Relaxed structures: Mg2Sc2AlGaO8

In Mg2Sc2AlGaO8, every Mg atom was replaced by Zn or Cd. Each began in the structure of Mg2Sc2AlGaO8, and the atoms and the lattice relaxed within its symmetry.

Cd2Sc2AlGaO8 (Pm), held on the lattice of Mg2Sc2AlGaO8, relaxed in PBEsol (VASP):
{"group": "Pm", "cell": {"a": 5.666, "b": 3.27, "c": 8.525, "beta": 102.82}, "sites": [["Al", "1a", 0.22, 0, 0.6557], ["Cd", "1a", 0.7856, 0, 0.3282], ["Cd", "1b", 0.2675, 0.5, 0.3252], ["Ga", "1b", 0.7141, 0.5, 0.6485], ["O", "1a", 0.1538, 0, 0.4433], ["O", "1a", 0.2919, 0, 0.8703], ["O", "1a", 0.6958, 0, 0.0834], ["O", "1a", 0.8986, 0, 0.6657], ["O", "1b", 0.1915, 0.5, 0.0812], ["O", "1b", 0.378, 0.5, 0.6669], ["O", "1b", 0.6396, 0.5, 0.4297], ["O", "1b", 0.7874, 0.5, 0.8704], ["Sc", "1a", 0.9883, 0, 0.9639], ["Sc", "1b", 0.4881, 0.5, 0.9675]]}
